V12GaSi3 (Fm-3)

This crystal was modelled from V3Si (Pm-3n) by replacing 25% of the Si by Ga in an ordered pattern.

We optimised the atoms and lattice with plane-wave PBE in Quantum ESPRESSO, keeping the symmetry. For comparison we relaxed it with the machine-learned potential MACE-MPA-0.

Computing times, on virtual CPUs of a shared server
Method | k-points | One run
PBE (Quantum ESPRESSO) | 7×7×7 | 4.3 min on 8 CPUs
MACE-MPA-0 | n/a | under 1 s on 1 CPU
One run is the wall time to compute the 16-atom cell from scratch, at fixed geometry with those k-points, plus any analysis of its bands, orbitals and charges, which differs between methods.

The density of states is a broadened average over interpolated bands, and can be 20% or more from the value at the Fermi level itself. The orbitals' densities at the program's own Fermi level add up to more than the PBE density of states. Two such values in three are over 10% too low, and some by half.

The crystal is cubic (Fm-3). Its primitive cell in fractional coordinates:
a, b, c = 6.681, 6.681, 6.681 Å; α, β, γ = 90°, 60°, 60°
Ga 0 0 0
Si 0 0.5 0.5
Si 0.5 0.25 0.75
Si 0.5 0.75 0.25
V 0.2541 0.1278 0.1278
V 0.2541 0.6181 0.6181
V 0.7459 0.8722 0.8722
V 0.7459 0.3819 0.3819
V 0 0.3819 0.8722
V 0 0.8722 0.3819
V 0 0.6181 0.1278
V 0 0.1278 0.6181
V 0.4903 0.1278 0.3819
V 0.5097 0.6181 0.8722
V 0.5097 0.8722 0.6181
V 0.4903 0.3819 0.1278

Method | Formation energy (eV/atom) | Volume per atom (Å³) | Bulk modulus (GPa) | Density of states within 0.4 eV of E_F (states/eV per atom)
PBE | −0.395 | 13.18 | n/a | 1.22
MACE-MPA-0 | −0.399 | 12.88 | 150 | n/a

It has no band gap in PBE, and the states at the Fermi level are mainly V d.

At 0 K, MACE-MPA-0 finds no imaginary vibration at the zone centre.